Relaxed structures: ZnAl2SnO6

In ZnAl2SnO6, one Sn atom in 4 was replaced by Ge, Sb or Pb. All runs used one cell of 40 atoms, in which the atoms and the lattice relaxed.

ZnAl2SnO6 (R3), relaxed in HISS:
{"group": "R3", "cell": {"a": 4.99, "c": 13.313}, "sites": [["Al", "3a", 0, 0, 0.0139], ["Al", "3a", 0, 0, 0.5148], ["O", "9b", 0.0114, 0.3787, 0.2767], ["O", "9b", 0.0162, 0.6264, 0.7789], ["Sn", "3a", 0, 0, 0.2233], ["Zn", "3a", 0, 0, 0.7351]]}

Ge substituting for Sn in ZnAl2SnO6 (R3), 1 in 4, relaxed in HSE06:
{"group": "R3", "cell": {"a": 9.965, "c": 13.346}, "sites": [["Al", "3a", 0, 0, 0.4849], ["Al", "3a", 0, 0, 0.9851], ["Al", "9b", 0.0051, 0.5027, 0.484], ["Al", "9b", 0.1689, 0.3395, 0.3203], ["Ge", "3a", 0, 0, 0.7847], ["O", "9b", 0.0029, 0.8302, 0.7276], ["O", "9b", 0.006, 0.1955, 0.2209], ["O", "9b", 0.008, 0.6937, 0.2222], ["O", "9b", 0.0083, 0.3172, 0.7218], ["O", "9b", 0.0183, 0.1529, 0.8853], ["O", "9b", 0.0202, 0.8561, 0.39], ["O", "9b", 0.1744, 0.0279, 0.5538], ["O", "9b", 0.1756, 0.1508, 0.0553], ["Sn", "9b", 0.0003, 0.4999, 0.7768], ["Zn", "3a", 0, 0, 0.2648], ["Zn", "9b", 0.1659, 0.3342, 0.5969]]}

Ge substituting for Sn in ZnAl2SnO6 (R3), 1 in 4, relaxed in PBEsol:
{"group": "R3", "cell": {"a": 9.997, "c": 13.351}, "sites": [["Al", "3a", 0, 0, 0.4846], ["Al", "3a", 0, 0, 0.9853], ["Al", "9b", 0.005, 0.5028, 0.4841], ["Al", "9b", 0.1691, 0.3394, 0.32], ["Ge", "3a", 0, 0, 0.7841], ["O", "9b", 0.0033, 0.8295, 0.7275], ["O", "9b", 0.006, 0.1949, 0.2216], ["O", "9b", 0.0079, 0.6931, 0.2229], ["O", "9b", 0.0089, 0.3163, 0.7217], ["O", "9b", 0.018, 0.1533, 0.8862], ["O", "9b", 0.021, 0.8575, 0.3899], ["O", "9b", 0.1742, 0.0272, 0.5542], ["O", "9b", 0.1763, 0.15, 0.0555], ["Sn", "9b", 0.0002, 0.4997, 0.7759], ["Zn", "3a", 0, 0, 0.2638], ["Zn", "9b", 0.1659, 0.3342, 0.5961]]}

Ge substituting for Sn in ZnAl2SnO6 (R3), 1 in 4, relaxed in r2SCAN:
{"group": "R3", "cell": {"a": 9.978, "c": 13.344}, "sites": [["Al", "3a", 0, 0, 0.4849], ["Al", "3a", 0, 0, 0.9851], ["Al", "9b", 0.0051, 0.5028, 0.4841], ["Al", "9b", 0.1689, 0.3395, 0.3203], ["Ge", "3a", 0, 0, 0.7844], ["O", "9b", 0.003, 0.8299, 0.7274], ["O", "9b", 0.0058, 0.1952, 0.2212], ["O", "9b", 0.0078, 0.6933, 0.2225], ["O", "9b", 0.0085, 0.3166, 0.7217], ["O", "9b", 0.0182, 0.1532, 0.8857], ["O", "9b", 0.0208, 0.8568, 0.3899], ["O", "9b", 0.1742, 0.0275, 0.554], ["O", "9b", 0.1758, 0.1503, 0.0553], ["Sn", "9b", 0.0003, 0.4998, 0.7764], ["Zn", "3a", 0, 0, 0.2645], ["Zn", "9b", 0.1658, 0.3341, 0.5967]]}

Ge substituting for Sn in ZnAl2SnO6 (R3), 1 in 4, relaxed in HISS:
{"group": "R3", "cell": {"a": 9.913, "c": 13.288}, "sites": [["Al", "3a", 0, 0, 0.485], ["Al", "3a", 0, 0, 0.9852], ["Al", "9b", 0.0051, 0.5027, 0.4841], ["Al", "9b", 0.1689, 0.3395, 0.3205], ["Ge", "3a", 0, 0, 0.7848], ["O", "9b", 0.0027, 0.8308, 0.7276], ["O", "9b", 0.0062, 0.1952, 0.2206], ["O", "9b", 0.0082, 0.3179, 0.7218], ["O", "9b", 0.0083, 0.6934, 0.222], ["O", "9b", 0.0178, 0.1526, 0.8851], ["O", "9b", 0.0196, 0.8553, 0.3901], ["O", "9b", 0.1747, 0.0275, 0.5536], ["O", "9b", 0.1755, 0.1515, 0.0554], ["Sn", "9b", 0.0003, 0.4999, 0.777], ["Zn", "3a", 0, 0, 0.2649], ["Zn", "9b", 0.166, 0.3344, 0.597]]}

Sb substituting for Sn in ZnAl2SnO6 (R3), 1 in 4, spin-polarized, relaxed in HSE06:
{"group": "R3", "cell": {"a": 10.07, "c": 13.324}, "sites": [["Al", "3a", 0, 0, 0.4866], ["Al", "3a", 0, 0, 0.985], ["Al", "9b", 0.0029, 0.5016, 0.9867], ["Al", "9b", 0.1668, 0.8314, 0.8178], ["O", "9b", 0.0052, 0.803, 0.7259], ["O", "9b", 0.0065, 0.3167, 0.7228], ["O", "9b", 0.0071, 0.1948, 0.2214], ["O", "9b", 0.0085, 0.6978, 0.2222], ["O", "9b", 0.0168, 0.8582, 0.3909], ["O", "9b", 0.0195, 0.1562, 0.8845], ["O", "9b", 0.1696, 0.1483, 0.0556], ["O", "9b", 0.175, 0.0286, 0.5562], ["Sb", "3a", 0, 0, 0.7712], ["Sn", "9b", 0.1666, 0.8329, 0.1099], ["Zn", "3a", 0, 0, 0.2652], ["Zn", "9b", 0, 0.5016, 0.2648]]}

Sb substituting for Sn in ZnAl2SnO6 (R3), 1 in 4, spin-polarized, relaxed in PBEsol:
{"group": "R3", "cell": {"a": 10.099, "c": 13.336}, "sites": [["Al", "3a", 0, 0, 0.4866], ["Al", "3a", 0, 0, 0.9848], ["Al", "9b", 0.0028, 0.5013, 0.9862], ["Al", "9b", 0.1673, 0.8319, 0.8181], ["O", "9b", 0.006, 0.8036, 0.7251], ["O", "9b", 0.0069, 0.3156, 0.7231], ["O", "9b", 0.0073, 0.1942, 0.2222], ["O", "9b", 0.008, 0.6967, 0.2227], ["O", "9b", 0.018, 0.8597, 0.3909], ["O", "9b", 0.0193, 0.1571, 0.8859], ["O", "9b", 0.1705, 0.1472, 0.0559], ["O", "9b", 0.1748, 0.0281, 0.5568], ["Sb", "3a", 0, 0, 0.7702], ["Sn", "9b", 0.1663, 0.8327, 0.1088], ["Zn", "3a", 0, 0, 0.2643], ["Zn", "9b", 0.1653, 0.8318, 0.5972]]}

Sb substituting for Sn in ZnAl2SnO6 (R3), 1 in 4, spin-polarized, relaxed in r2SCAN:
{"group": "R3", "cell": {"a": 10.084, "c": 13.32}, "sites": [["Al", "3a", 0, 0, 0.4867], ["Al", "3a", 0, 0, 0.9849], ["Al", "9b", 0.0029, 0.5015, 0.9866], ["Al", "9b", 0.1669, 0.8315, 0.818], ["O", "9b", 0.0052, 0.8025, 0.7259], ["O", "9b", 0.0067, 0.3162, 0.7228], ["O", "9b", 0.007, 0.1945, 0.2218], ["O", "9b", 0.0083, 0.6975, 0.2226], ["O", "9b", 0.0176, 0.859, 0.3909], ["O", "9b", 0.0194, 0.1565, 0.8848], ["O", "9b", 0.1698, 0.1476, 0.0556], ["O", "9b", 0.1749, 0.0284, 0.5564], ["Sb", "3a", 0, 0, 0.7704], ["Sn", "9b", 0.1665, 0.8329, 0.1094], ["Zn", "3a", 0, 0, 0.2649], ["Zn", "9b", 0.1651, 0.8317, 0.5978]]}

Sb substituting for Sn in ZnAl2SnO6 (R3), 1 in 4, spin-polarized, relaxed in HISS:
{"group": "R3", "cell": {"a": 10.018, "c": 13.257}, "sites": [["Al", "3a", 0, 0, 0.4868], ["Al", "3a", 0, 0, 0.9851], ["Al", "9b", 0.003, 0.5016, 0.9871], ["Al", "9b", 0.1667, 0.8313, 0.8178], ["O", "9b", 0.0049, 0.8032, 0.7263], ["O", "9b", 0.0065, 0.3176, 0.7227], ["O", "9b", 0.0072, 0.1945, 0.2213], ["O", "9b", 0.0088, 0.6978, 0.2222], ["O", "9b", 0.0162, 0.8575, 0.3912], ["O", "9b", 0.0186, 0.1554, 0.8836], ["O", "9b", 0.1693, 0.149, 0.0554], ["O", "9b", 0.1753, 0.0284, 0.556], ["Sb", "3a", 0, 0, 0.7713], ["Sn", "9b", 0.1666, 0.8329, 0.1102], ["Zn", "3a", 0, 0, 0.2652], ["Zn", "9b", 0.0001, 0.5018, 0.2648]]}

Pb substituting for Sn in ZnAl2SnO6 (R3), 1 in 4, relaxed in HSE06:
{"group": "R3", "cell": {"a": 10.068, "c": 13.363}, "sites": [["Al", "3a", 0, 0, 0.4854], ["Al", "3a", 0, 0, 0.9841], ["Al", "9b", 0.0035, 0.5017, 0.9855], ["Al", "9b", 0.1673, 0.3351, 0.8192], ["O", "9b", 0.0043, 0.3147, 0.7243], ["O", "9b", 0.0071, 0.8067, 0.7222], ["O", "9b", 0.0081, 0.6966, 0.2212], ["O", "9b", 0.0085, 0.1951, 0.2218], ["O", "9b", 0.0163, 0.8572, 0.3903], ["O", "9b", 0.0222, 0.1615, 0.8895], ["O", "9b", 0.1708, 0.1478, 0.0571], ["O", "9b", 0.1745, 0.0288, 0.5559], ["Pb", "3a", 0, 0, 0.7676], ["Sn", "9b", 0.0004, 0.5005, 0.7762], ["Zn", "3a", 0, 0, 0.2645], ["Zn", "9b", 0.1667, 0.8323, 0.5976]]}

Pb substituting for Sn in ZnAl2SnO6 (R3), 1 in 4, relaxed in PBEsol:
{"group": "R3", "cell": {"a": 10.1, "c": 13.366}, "sites": [["Al", "3a", 0, 0, 0.4857], ["Al", "3a", 0, 0, 0.9837], ["Al", "9b", 0.0036, 0.5017, 0.9853], ["Al", "9b", 0.1671, 0.3351, 0.8192], ["O", "9b", 0.0047, 0.3138, 0.7245], ["O", "9b", 0.0078, 0.6959, 0.2218], ["O", "9b", 0.0081, 0.8052, 0.7219], ["O", "9b", 0.0083, 0.1943, 0.2225], ["O", "9b", 0.0172, 0.8587, 0.3904], ["O", "9b", 0.0215, 0.1618, 0.8902], ["O", "9b", 0.1711, 0.1467, 0.0571], ["O", "9b", 0.1743, 0.0283, 0.5568], ["Pb", "3a", 0, 0, 0.7661], ["Sn", "9b", 0.0005, 0.5006, 0.7753], ["Zn", "3a", 0, 0, 0.2636], ["Zn", "9b", 0.1665, 0.8322, 0.5968]]}

Pb substituting for Sn in ZnAl2SnO6 (R3), 1 in 4, relaxed in r2SCAN:
{"group": "R3", "cell": {"a": 10.084, "c": 13.357}, "sites": [["Al", "3a", 0, 0, 0.4856], ["Al", "3a", 0, 0, 0.9839], ["Al", "9b", 0.0038, 0.5018, 0.9855], ["Al", "9b", 0.1672, 0.3351, 0.8193], ["O", "9b", 0.0043, 0.314, 0.7244], ["O", "9b", 0.0075, 0.8052, 0.722], ["O", "9b", 0.0079, 0.6964, 0.2215], ["O", "9b", 0.0083, 0.1947, 0.2221], ["O", "9b", 0.0168, 0.858, 0.3903], ["O", "9b", 0.022, 0.1619, 0.8898], ["O", "9b", 0.1707, 0.1471, 0.0571], ["O", "9b", 0.1742, 0.0285, 0.5564], ["Pb", "3a", 0, 0, 0.7662], ["Sn", "9b", 0.0005, 0.5006, 0.7758], ["Zn", "3a", 0, 0, 0.2641], ["Zn", "9b", 0.1666, 0.8321, 0.5973]]}

Pb substituting for Sn in ZnAl2SnO6 (R3), 1 in 4, relaxed in HISS:
{"group": "R3", "cell": {"a": 10.014, "c": 13.304}, "sites": [["Al", "3a", 0, 0, 0.4855], ["Al", "3a", 0, 0, 0.9844], ["Al", "9b", 0.0035, 0.5017, 0.9857], ["Al", "9b", 0.1673, 0.335, 0.8193], ["O", "9b", 0.0042, 0.3154, 0.7244], ["O", "9b", 0.0068, 0.8078, 0.7223], ["O", "9b", 0.0084, 0.6962, 0.2211], ["O", "9b", 0.0087, 0.1948, 0.2216], ["O", "9b", 0.0156, 0.8564, 0.3903], ["O", "9b", 0.0217, 0.1612, 0.8891], ["O", "9b", 0.1708, 0.1486, 0.0572], ["O", "9b", 0.1746, 0.0284, 0.5557], ["Pb", "3a", 0, 0, 0.7678], ["Sn", "9b", 0.0004, 0.5004, 0.7765], ["Zn", "3a", 0, 0, 0.2645], ["Zn", "9b", 0.1668, 0.8322, 0.5976]]}
